Relaxed structures: InAlO3

In InAlO3, every In atom was replaced by Ga, Y or La. Each began in the structure of InAlO3, and the atoms and the lattice relaxed within its symmetry.

GaAlO3 (Pm-3m), unstable to distortion according to a learned potential, relaxed in PBEsol (Quantum ESPRESSO):
{"group": "Pm-3m", "cell": {"a": 3.636}, "sites": [["Al", "1a", 0, 0, 0], ["Ga", "1b", 0.5, 0.5, 0.5], ["O", "3d", 0, 0, 0.5]]}

GaAlO3 (Pm-3m), unstable to distortion according to a learned potential, relaxed in r2SCAN (VASP):
{"group": "Pm-3m", "cell": {"a": 3.624}, "sites": [["Al", "1a", 0, 0, 0], ["Ga", "1b", 0.5, 0.5, 0.5], ["O", "3d", 0, 0, 0.5]]}

GaAlO3 (Pm-3m), unstable to distortion according to a learned potential, relaxed in LDA (CP2K):
{"group": "Pm-3m", "cell": {"a": 3.594}, "sites": [["Al", "1a", 0, 0, 0], ["Ga", "1b", 0.5, 0.5, 0.5], ["O", "3d", 0, 0, 0.5]]}

YAlO3 (Pm-3m), unstable to distortion according to a learned potential, relaxed in LDA (CP2K):
{"group": "Pm-3m", "cell": {"a": 3.633}, "sites": [["Al", "1a", 0, 0, 0], ["O", "3d", 0, 0, 0.5], ["Y", "1b", 0.5, 0.5, 0.5]]}

GaAlO3 (Pm-3m), held on the lattice of InAlO3, relaxed in PBEsol (Quantum ESPRESSO):
{"group": "Pm-3m", "cell": {"a": 3.677}, "sites": [["Al", "1a", 0, 0, 0], ["Ga", "1b", 0.5, 0.5, 0.5], ["O", "3d", 0, 0, 0.5]]}

GaAlO3 (Pm-3m), held on the lattice of InAlO3, relaxed in PBE (VASP):
{"group": "Pm-3m", "cell": {"a": 3.715}, "sites": [["Al", "1a", 0, 0, 0], ["Ga", "1b", 0.5, 0.5, 0.5], ["O", "3d", 0, 0, 0.5]]}

GaAlO3 (Pm-3m), held on the lattice of InAlO3, relaxed in r2SCAN (VASP):
{"group": "Pm-3m", "cell": {"a": 3.667}, "sites": [["Al", "1a", 0, 0, 0], ["Ga", "1b", 0.5, 0.5, 0.5], ["O", "3d", 0, 0, 0.5]]}

GaAlO3 (Pm-3m), held on the lattice of InAlO3, relaxed in LDA (CP2K):
{"group": "Pm-3m", "cell": {"a": 3.64}, "sites": [["Al", "1a", 0, 0, 0], ["Ga", "1b", 0.5, 0.5, 0.5], ["O", "3d", 0, 0, 0.5]]}
